Crystal record: Sr2Pd2Mn2SiGe3 (C2)

This crystal was derived from SrPdMnGe2 (I-4m2) by replacing 25% of the Ge by Si in an ordered pattern.

How was it computed?
Our DFT code relaxed the cell in PBEsol, with our DFT code's soft PAW datasets, plane waves to 420 eV, Gaussian smearing of 0.1 eV. A copy was also relaxed with the hybrid HSE06 (our DFT code) and the machine-learned potential PET-OMat-S.

Computing times, on virtual CPUs of a shared AMD EPYC server
Method | k-points | One run
PBEsol (our DFT code) | 5×6×6 | 2.7 min on 1 CPU
r2SCAN (our DFT code) | 5×6×6 | 90 s on 2 CPUs
HISS (our DFT code) | 5×6×6 | 2.7 min on 12 CPUs
HSE06 (our DFT code) | 5×6×6 | 2.6 min on 12 CPUs
PET-OMat-S | n/a | under 1 s on 1 CPU
PBEsol+DMFT (w2dynamics) | 6×6×6 | not given
One run is the wall time to compute the 10-atom cell from scratch, at fixed geometry with those k-points, plus any analysis of its bands, orbitals and charges, which differs between methods. DMFT's k-points and times are for primitive cells, which can have fewer atoms, and one run covers its bands and all the iterations of its loop.

The formation energy's elemental references include antiferromagnetic fcc Mn. HSE06 tends to make a metal's bands too wide and its moments too large, so a GGA is often nearer to measurement. Bulk Sr2Pd2Mn2SiGe3 was computed with parallel spins. At its relaxed geometry under PBEsol, the lower of two antiparallel starts ends about 45 meV per magnetic atom higher, and no other order was tried.

Where are the atoms?
The crystal is monoclinic (C2). Its primitive cell in extended XYZ format, in Å:
10
Lattice="-4.2388 4.2252 0 -4.2446 -4.231 0 2.1223 2.1155 5.2106" pbc="T T T"
Mn -2.139 4.241 2.616
Mn -2.1 -0.016 2.616
Si 0 0 3.861
Ge -4.242 -0.003 3.881
Ge -2.119 2.113 1.341
Ge -2.122 -2.115 1.265
Sr 0 0 0.001
Sr -4.242 -0.003 0.002
Pd -4.255 2.16 2.63
Pd 0.016 2.066 2.63

What is known of its stability?
At 0 K, PBEsol finds no imaginary vibration at the zone centre.

What does the calculation predict?
Method | Formation energy (eV/atom) | Spin moment per atom (μB) | Volume per atom (Å³) | Bulk modulus (GPa)
PBEsol | −0.531 | 0.61 | 18.69 | 81
HSE06 | n/a | 0.82 | n/a | n/a
PET-OMat-S | −0.531 | n/a | 18.76 | 87

It has no band gap in PBEsol. It has none in HISS or HSE06 either. OFR2 in the program VASP has no result, as it failed a test of convergence. Dynamical mean-field theory (PBEsol+DMFT in w2dynamics; U = 6 eV and J = 0.76 eV on Mn d; U = 5.1 eV and J = 0.7 eV on Pd d) describes the paramagnet at 600 K. Such results depend on U and J. The paramagnet is a bad metal, in which d electrons of Mn scatter too strongly to form quasiparticles, so it has no mass enhancement. It has unscreened d moments of up to 2.9 μB.